Computed properties of TiSn4S7Se3 (P3m1)

The starting structure is that of SnS2 (P-3m1), with 1/5 of the Sn replaced by Ti and 3/10 of the S replaced by Se in one ordered arrangement.

How was it computed?
We optimised the atoms and lattice with plane-wave r2SCAN+D3(BJ) in VASP, keeping the symmetry. For comparison we relaxed it with rev-vdW-DF2 (VASP) and the machine-learned potential MACE-MPA-0+D3(BJ).

Computing times, on virtual CPUs of a shared Intel Xeon server
Method | k-points | One run
r2SCAN+D3(BJ) (VASP) | 9×9×1 | not given
rev-vdW-DF2 (VASP) | 9×9×1 | not given
r2SCAN+rVV10 (VASP) | 9×9×1 | not given
HSE06+D3(BJ) (VASP) | 4×4×1 | not given
MACE-MPA-0+D3(BJ) | n/a | under 1 s on 1 CPU
PBEsol+DMFT (w2dynamics) | 10×10×1 | 8.9 min on 8 CPUs
One run is the wall time to compute the 15-atom cell from scratch, at fixed geometry with those k-points, plus any analysis of its bands, orbitals and charges, which differs between methods. Semilocal runs correct the energies, forces and stresses of HSE06+D3(BJ) (VASP) for a coarse k-mesh, and a single run's time leaves them out. DMFT's k-points and times are for primitive cells, which can have fewer atoms, and one run covers its bands and all the iterations of its loop.

The formation energy's elemental references include the S8 molecule.

Where are the atoms?
The crystal is trigonal, P3m1 (No. 156), with a = 3.662 Å, c = 29.930 Å. Its sites are S 1b (1/3, 2/3, 0.2495), 1c (2/3, 1/3, 0.3499), 1b (1/3, 2/3, 0.4475), 1b (1/3, 2/3, 0.6545), 1c (2/3, 1/3, 0.7547), 1b (1/3, 2/3, 0.8523), 1c (2/3, 1/3, 0.9509); Ti 1a (0, 0, 0.9923); Se 1b (1/3, 2/3, 0.0431), 1c (2/3, 1/3, 0.1463), 1c (2/3, 1/3, 0.5513); Sn 1a (0, 0, 0.2004), 1a (0, 0, 0.3986), 1a (0, 0, 0.6054), 1a (0, 0, 0.8034). Ti has 3 S at 2.45 and 3 Se at 2.60 Å.

What does the calculation predict?
Property | Method and value
Formation energy (eV/atom) | r2SCAN+D3(BJ) gives −0.705, rev-vdW-DF2 gives −0.616, MACE-MPA-0+D3(BJ) gives −0.648
Bulk modulus (GPa) | MACE-MPA-0+D3(BJ) gives 38

What is known of its stability?
At 0 K, MACE-MPA-0+D3(BJ) finds no imaginary vibration in a supercell of 60 atoms.